K3TlCl4 (Pm-3m)

K3TlCl4 was derived from KCl (Fm-3m) by replacing 25% of the K by Tl in an ordered pattern.

Method
The geometry is from PBE (VASP, 450 eV cutoff) under symmetry constraints. Values from the machine-learned potential SevenNet-l3i5 follow a separate relaxation.

Computing times, on virtual CPUs of a shared server
Method | k-points | One run
PBE (VASP) | 4×4×4 | 54 s on 1 CPU
SevenNet-l3i5 | n/a | under 1 s on 1 CPU
One run is the wall time to compute the 8-atom cell from scratch, at fixed geometry with those k-points, plus any analysis of its bands, orbitals and charges, which differs between methods.

Spin-orbit coupling is left out of the properties listed below, though the crystal holds Tl.

Properties
Property | Method and value
Band gap (eV) | PBE gives 3.45
Volume per atom (Å³) | PBE gives 33.07, SevenNet-l3i5 gives 33.42
Mean static permittivity | PBE gives 10.0
Bulk modulus (GPa) | PBE gives 17, SevenNet-l3i5 gives 17
Harmonic-mean electron mass (m_e) | PBE gives 0.521
Harmonic-mean hole mass (m_e) | PBE gives 0.46
Long-wavelength refractive index | PBE gives 1.67
Shear modulus (GPa) | PBE gives 9, SevenNet-l3i5 gives 9
Debye temperature from elasticity (K) | PBE gives 178, SevenNet-l3i5 gives 178

In PBE the gap is direct in this ordered cell; the valence edge is mainly Cl p and Tl s; the conduction edge is mainly Tl p. Local-orbital PBEsol in the program SIESTA disagrees on the volume per atom, giving 30.42 Å³.

Stability
At 0 K, PBE finds no imaginary vibration at the zone centre. Its PBE energy of mixing from KCl and TlCl in the Fm-3m structure is −3 meV/atom.

Structure
The crystal is cubic (Pm-3m). Its primitive cell in POSCAR format:
K3TlCl4
1.0
6.4198 0 0
0 -6.4198 0
0 0 -6.4198
Cl Tl K
4 1 3
Direct
0.5 0.5 0.5
0.5 0 0
0 0.5 0
0 0 0.5
0 0 0
0 0.5 0.5
0.5 0 0.5
0.5 0.5 0

K has 6 Cl at 3.21 Å; Tl has 6 Cl at 3.21 Å.